Crystal record: SnInO4 (I-4m2)

SnInO4 was derived from SnBiO4 (I-4m2) by replacing Bi by In.

How was it computed?
We optimised the atoms and lattice with plane-wave r2SCAN in VASP, keeping the symmetry. For comparison we relaxed it with the machine-learned potential MACE-MPA-0.

Computing times, on virtual CPUs of a shared Intel Xeon server
Method | k-points | One run
r2SCAN (VASP) | 9×9×9 | not given
r2SCAN (GPAW) | 9×9×9 | 5.2 min on 8 CPUs
LAK (VASP) | 9×9×9 | not given
MACE-MPA-0 | n/a | under 1 s on 1 CPU
One run is the wall time to compute the 6-atom cell from scratch, at fixed geometry with those k-points, plus any analysis of its bands, orbitals and charges, which differs between methods.

The density of states is a broadened average over interpolated bands, and can be 20% or more from the value at the Fermi level itself.

Where are the atoms?
data_SnInO4
_symmetry_space_group_name_H-M 'I-4m2'
_symmetry_Int_Tables_number 119
_cell_length_a 4.063
_cell_length_b 4.063
_cell_length_c 10.466
_cell_angle_alpha 90
_cell_angle_beta 90
_cell_angle_gamma 90
loop_
_atom_site_label
_atom_site_fract_x
_atom_site_fract_y
_atom_site_fract_z
O1 0.5 0 0.0546
O2 0 0 0.2151
Sn1 0.5 0 0.25
In1 0 0 0

What does the calculation predict?
Method | Formation energy (eV/atom) | Volume per atom (Å³) | Density of states at E_F (states/eV per atom)
r2SCAN | −1.398 | 14.40 | 1.11
MACE-MPA-0 | −1.363 | 15.17 | n/a

It has no band gap in r2SCAN, and the states at the Fermi level are mainly O p.

What is known of its stability?
At 0 K, MACE-MPA-0 finds a vibration that is very soft or unstable.